Relaxed structures: CsRbLi4Sb2

One point defect at a time was put into CsRbLi4Sb2: Rb vacancy; Sb vacancy (site 2 of 2); Rb interstitial. The perfect cell has 32 atoms. Its lattice was held, and the atoms relaxed.

CsRbLi4Sb2 (Pmm2), relaxed in r2SCAN:
{"group": "Pmm2", "cell": {"a": 4.804, "b": 7.47, "c": 6.905}, "sites": [["Cs", "1a", 0, 0, 0.0032], ["Li", "2g", 0, 0.188, 0.5222], ["Li", "2h", 0.5, 0.3132, 0.6882], ["Rb", "1d", 0.5, 0.5, 0.2075], ["Sb", "1b", 0, 0.5, 0.7503], ["Sb", "1c", 0.5, 0, 0.4643]]}

CsRbLi4Sb2 (Pmm2), relaxed in PBEsol:
{"group": "Pmm2", "cell": {"a": 4.764, "b": 7.353, "c": 6.811}, "sites": [["Cs", "1a", 0, 0, 0.0016], ["Li", "2g", 0, 0.1897, 0.519], ["Li", "2h", 0.5, 0.3113, 0.6915], ["Rb", "1d", 0.5, 0.5, 0.2088], ["Sb", "1b", 0, 0.5, 0.7562], ["Sb", "1c", 0.5, 0, 0.4584]]}

A neutral Rb vacancy in CsRbLi4Sb2 (Pmm2), 32-atom cell, spin-polarized, relaxed in r2SCAN:
{"group": "Fmm2", "cell": {"a": 14.941, "b": 19.217, "c": 13.811}, "sites": [["Cs", "16e", 0.2432, 0.1194, 0.6221], ["Li", "8d", 0.0902, 0, 0.2881], ["Li", "8d", 0.0909, 0, 0.7748], ["Li", "16e", 0.0951, 0.2489, 0.2808], ["Li", "16e", 0.1532, 0.1238, 0.3631], ["Li", "16e", 0.1548, 0.1251, 0.8681], ["Rb", "4a", 0, 0, 0.0188], ["Rb", "8c", 0, 0.2453, 0.5216], ["Sb", "8b", 0.25, 0.25, 0.3936], ["Sb", "8c", 0, 0.1259, 0.2442], ["Sb", "8c", 0, 0.1273, 0.7609], ["Sb", "8d", 0.2464, 0, 0.8829]]}

A neutral Rb vacancy in CsRbLi4Sb2 (Pmm2), 32-atom cell, spin-polarized, relaxed in PBEsol:
{"group": "Fmm2", "cell": {"a": 14.705, "b": 19.055, "c": 13.621}, "sites": [["Cs", "16e", 0.2438, 0.1194, 0.6231], ["Li", "8d", 0.091, 0, 0.2864], ["Li", "8d", 0.0917, 0, 0.7726], ["Li", "16e", 0.0961, 0.2488, 0.2792], ["Li", "16e", 0.1523, 0.1237, 0.3653], ["Li", "16e", 0.1539, 0.1252, 0.8694], ["Rb", "4a", 0, 0, 0.0176], ["Rb", "8c", 0, 0.2459, 0.521], ["Sb", "8b", 0.25, 0.25, 0.3966], ["Sb", "8c", 0, 0.1258, 0.2416], ["Sb", "8c", 0, 0.1274, 0.7571], ["Sb", "8d", 0.2461, 0, 0.8856]]}

A neutral Sb vacancy (site 2 of 2) in CsRbLi4Sb2 (Pmm2), 32-atom cell, spin-polarized, relaxed in r2SCAN:
{"group": "Fmm2", "cell": {"a": 14.941, "b": 19.217, "c": 13.811}, "sites": [["Cs", "8c", 0, 0.1187, 0.8705], ["Cs", "8c", 0, 0.1306, 0.3718], ["Li", "8d", 0.1573, 0, 0.0292], ["Li", "8d", 0.1586, 0, 0.5408], ["Li", "16e", 0.0946, 0.1256, 0.112], ["Li", "16e", 0.1005, 0.1273, 0.6173], ["Li", "16e", 0.1571, 0.2494, 0.0274], ["Rb", "8b", 0.25, 0.25, 0.2685], ["Rb", "8d", 0.2288, 0, 0.2804], ["Sb", "4a", 0, 0, 0.139], ["Sb", "8c", 0, 0.248, 0.6396], ["Sb", "16e", 0.2494, 0.125, 0.4988]]}

A neutral Sb vacancy (site 2 of 2) in CsRbLi4Sb2 (Pmm2), 32-atom cell, spin-polarized, relaxed in PBEsol:
{"group": "Fmm2", "cell": {"a": 14.705, "b": 19.055, "c": 13.621}, "sites": [["Cs", "8c", 0, 0.1233, 0.8766], ["Cs", "8c", 0, 0.131, 0.3714], ["Li", "8d", 0.1525, 0, 0.5303], ["Li", "8d", 0.1573, 0, 0.0275], ["Li", "16e", 0.0964, 0.1248, 0.1161], ["Li", "16e", 0.0985, 0.1275, 0.6177], ["Li", "16e", 0.1566, 0.2491, 0.0278], ["Rb", "8b", 0.25, 0.25, 0.2697], ["Rb", "8d", 0.2356, 0, 0.2748], ["Sb", "4a", 0, 0, 0.1408], ["Sb", "8c", 0, 0.2491, 0.6418], ["Sb", "16e", 0.2482, 0.1245, 0.4977]]}

A neutral Rb interstitial in CsRbLi4Sb2 (Pmm2), 32-atom cell, spin-polarized, relaxed in r2SCAN:
33
Lattice="0 7.4703 6.9054 0 -7.4703 6.9054 9.6083 0 6.9054" pbc="T T T"
Sb 2.397 -0.001 3.234
Li 2.385 -2.348 4.748
Li 2.405 2.343 4.744
Sb 0.001 -3.739 4.97
Sb 0.004 3.763 5.163
Cs 4.734 -0.212 6.848
Cs 0.062 0.235 6.834
Cs 9.561 0.111 6.974
Rb 1.991 3.906 8.346
Rb 2.854 -3.922 8.351
Rb 5.662 3.057 8.408
Sb 2.393 -0.011 10.051
Sb 7.186 0.022 10.161
Li 4.813 -1.425 10.409
Li 4.826 -6.131 10.527
Li 9.578 -1.347 10.52
Li 9.598 1.441 10.457
Li 4.799 6.031 10.473
Li 0.035 -1.225 10.838
Li 4.753 1.23 10.803
Li 2.421 -2.338 11.602
Li 2.37 2.327 11.596
Li 7.209 -5.149 11.692
Li 7.195 -2.33 11.7
Li 7.213 2.357 11.657
Li 7.187 5.106 11.655
Sb 4.791 -3.742 11.888
Sb 4.787 3.702 12.063
Cs 4.844 -0.107 13.872
Rb 8.867 -2.996 15.312
Rb 7.211 3.74 15.301
Sb 7.215 -0.031 17.059
Li 9.59 1.418 17.297
